Relaxed structures: Ti5TaSb2

One point defect at a time was put into Ti5TaSb2: Sb vacancy; Ti-on-Sb antisite; Ti-on-Ta antisite. The perfect cell has 32 atoms. Its lattice was held, and the atoms relaxed.

A neutral Sb vacancy in Ti5TaSb2 (P-4m2), 32-atom cell, relaxed in r2SCAN:
{"group": "Imm2", "cell": {"a": 10.394, "b": 10.394, "c": 10.485}, "sites": [["Sb", "2a", 0, 0, 0.1423], ["Sb", "2b", 0, 0.5, 0.1288], ["Sb", "2b", 0, 0.5, 0.6275], ["Sb", "8e", 0.2493, 0.2476, 0.868], ["Ta", "4c", 0.2485, 0, 0.9945], ["Ta", "4c", 0.2487, 0.5, 0.0017], ["Ti", "4c", 0.1623, 0, 0.722], ["Ti", "4c", 0.2471, 0.5, 0.7541], ["Ti", "4d", 0, 0.1208, 0.3995], ["Ti", "4d", 0, 0.1255, 0.8993], ["Ti", "4d", 0, 0.3752, 0.3827], ["Ti", "4d", 0, 0.3773, 0.8767], ["Ti", "8e", 0.1246, 0.2582, 0.6176], ["Ti", "8e", 0.1273, 0.2503, 0.117]]}

A neutral Sb vacancy in Ti5TaSb2 (P-4m2), 32-atom cell, relaxed in PBEsol:
{"group": "Imm2", "cell": {"a": 10.296, "b": 10.296, "c": 10.403}, "sites": [["Sb", "2a", 0, 0, 0.1419], ["Sb", "2b", 0, 0.5, 0.1298], ["Sb", "2b", 0, 0.5, 0.6291], ["Sb", "8e", 0.2491, 0.2475, 0.8675], ["Ta", "4c", 0.2486, 0, 0.9949], ["Ta", "4c", 0.249, 0.5, 0.0017], ["Ti", "4c", 0.164, 0, 0.7231], ["Ti", "4c", 0.2486, 0.5, 0.7544], ["Ti", "4d", 0, 0.1219, 0.3978], ["Ti", "4d", 0, 0.1256, 0.8986], ["Ti", "4d", 0, 0.3762, 0.3821], ["Ti", "4d", 0, 0.3776, 0.8785], ["Ti", "8e", 0.1244, 0.2567, 0.6169], ["Ti", "8e", 0.1277, 0.25, 0.1175]]}

A neutral Ti-on-Sb antisite in Ti5TaSb2 (P-4m2), 32-atom cell, relaxed in r2SCAN:
{"group": "Imm2", "cell": {"a": 10.394, "b": 10.394, "c": 10.485}, "sites": [["Sb", "2a", 0, 0, 0.1283], ["Sb", "2b", 0, 0.5, 0.1293], ["Sb", "2b", 0, 0.5, 0.6293], ["Sb", "8e", 0.2495, 0.2494, 0.3713], ["Ta", "4c", 0.2428, 0, 0.5026], ["Ta", "4c", 0.2498, 0.5, 0.501], ["Ti", "2a", 0, 0, 0.6246], ["Ti", "4c", 0.2437, 0, 0.7501], ["Ti", "4c", 0.2495, 0, 0.2483], ["Ti", "4d", 0, 0.1244, 0.3852], ["Ti", "4d", 0, 0.1249, 0.8723], ["Ti", "4d", 0, 0.3779, 0.8792], ["Ti", "4d", 0, 0.3782, 0.3808], ["Ti", "8e", 0.1241, 0.2485, 0.1194], ["Ti", "8e", 0.1263, 0.2418, 0.6217]]}

A neutral Ti-on-Sb antisite in Ti5TaSb2 (P-4m2), 32-atom cell, relaxed in PBEsol:
{"group": "Imm2", "cell": {"a": 10.296, "b": 10.296, "c": 10.403}, "sites": [["Sb", "2a", 0, 0, 0.1288], ["Sb", "2b", 0, 0.5, 0.1288], ["Sb", "2b", 0, 0.5, 0.6295], ["Sb", "8e", 0.2496, 0.2495, 0.371], ["Ta", "4c", 0.2423, 0, 0.5027], ["Ta", "4c", 0.25, 0, 0.001], ["Ti", "2a", 0, 0, 0.6251], ["Ti", "4c", 0.2449, 0, 0.7501], ["Ti", "4c", 0.2494, 0, 0.2485], ["Ti", "4d", 0, 0.1242, 0.3846], ["Ti", "4d", 0, 0.1245, 0.8732], ["Ti", "4d", 0, 0.3777, 0.8788], ["Ti", "4d", 0, 0.3784, 0.3803], ["Ti", "8e", 0.1245, 0.2489, 0.1197], ["Ti", "8e", 0.1261, 0.2429, 0.6216]]}

A neutral Ti-on-Ta antisite in Ti5TaSb2 (P-4m2), 32-atom cell, relaxed in r2SCAN:
{"group": "I-4m2", "cell": {"a": 10.394, "c": 10.485}, "sites": [["Sb", "8i", 0, 0.2478, 0.8722], ["Sb", "8i", 0, 0.25, 0.3715], ["Ta", "2b", 0, 0, 0.5], ["Ta", "4f", 0, 0.5, 0.5007], ["Ti", "2a", 0, 0, 0], ["Ti", "2c", 0, 0.5, 0.25], ["Ti", "2d", 0, 0.5, 0.75], ["Ti", "4e", 0, 0, 0.2512], ["Ti", "16j", 0.124, 0.2516, 0.1227], ["Ti", "16j", 0.1244, 0.25, 0.6202]]}

A neutral Ti-on-Ta antisite in Ti5TaSb2 (P-4m2), 32-atom cell, relaxed in PBEsol:
{"group": "I-4m2", "cell": {"a": 10.296, "c": 10.403}, "sites": [["Sb", "8i", 0, 0.2478, 0.8721], ["Sb", "8i", 0, 0.25, 0.3711], ["Ta", "2b", 0, 0, 0.5], ["Ta", "4f", 0, 0.5, 0.5009], ["Ti", "2a", 0, 0, 0], ["Ti", "2c", 0, 0.5, 0.25], ["Ti", "2d", 0, 0.5, 0.75], ["Ti", "4e", 0, 0, 0.2505], ["Ti", "16j", 0.124, 0.2514, 0.1224], ["Ti", "16j", 0.124, 0.2501, 0.6205]]}
